Relaxed structures: Ge

Hydrostatic pressure was applied to Ge. The atoms and the lattice relaxed at each pressure.

Ge (P63/mmc), at 4.5 GPa, relaxed in PBEsol (Quantum ESPRESSO):
{"group": "P6_3/mmc", "cell": {"a": 3.918, "c": 6.461}, "sites": [["Ge", "4f", "1/3", "2/3", 0.563]]}
